Computed properties of Hf2Zr2NbN5 (Imm2)

The starting structure is that of HfN (Fm-3m), with 2/5 of the Hf replaced by Zr and 1/5 of the Hf replaced by Nb in one ordered arrangement.

How was it computed?
Structure relaxed by PBEsol in our DFT code. Relaxed separately: the machine-learned potential PET-OMAD-S and r2SCAN (our DFT code).

Computing times, on virtual CPUs of a shared AMD EPYC server
Method | k-points | One run
PBEsol (our DFT code) | 10×10×10 | 1.9 min on 1 CPU
v2-sregTM (VASP) | 10×10×10 | not given
r2SCAN (our DFT code) | 10×10×10 | 1.9 min on 1 CPU
HSE06 (our DFT code) | 10×10×10 | 68 s on 16 CPUs
PET-OMAD-S | n/a | under 1 s on 1 CPU
One run is the wall time to compute the 10-atom cell from scratch, at fixed geometry with those k-points, plus any analysis of its bands, orbitals and charges, which differs between methods.

The density of states is a broadened average over interpolated bands, and can be 20% or more from the value at the Fermi level itself.

Where are the atoms?
The crystal is orthorhombic (Imm2). Its primitive cell in extended XYZ format, in Å:
10
Lattice="-3.1751 0 0 0 -4.5053 0 -1.5876 -2.2527 7.9543" pbc="T T T"
N -3.175 -2.253 3.173
N -1.588 -4.505 4.738
N -3.175 -2.253 6.338
N -3.175 -2.253 0.031
N -1.588 -4.505 1.626
Zr -1.588 -2.253 7.934
Zr -3.175 -4.505 6.331
Nb -1.588 -2.253 4.784
Hf -1.588 -2.253 1.599
Hf -3.175 -4.505 3.218

What does the calculation predict?
Property | PBEsol | PET-OMAD-S | r2SCAN
Formation energy (eV/atom) | −1.760 | −1.804 | −1.759
Volume per atom (Å³) | 11.38 | 11.37 | 11.61
Bulk modulus (GPa) | 285 | 258 | 277
Density of states at E_F (states/eV per atom) | 0.36 | n/a | 0.36
Shear modulus (GPa) | 160 | 136 | 155
Debye temperature from elasticity (K) | 582 | 538 | 574
Highest phonon at Γ (cm⁻¹) | 560 | 562 | 548

It has no band gap in PBEsol, and the states at the Fermi level are mainly Zr d, Nb d and Hf d. It has none in HSE06 either.

What is known of its stability?
At 0 K, PBEsol finds no imaginary vibration at the zone centre, though PET-OMAD-S finds it unstable, with imaginary vibration in a supercell of 80 atoms (down to 167i cm⁻¹).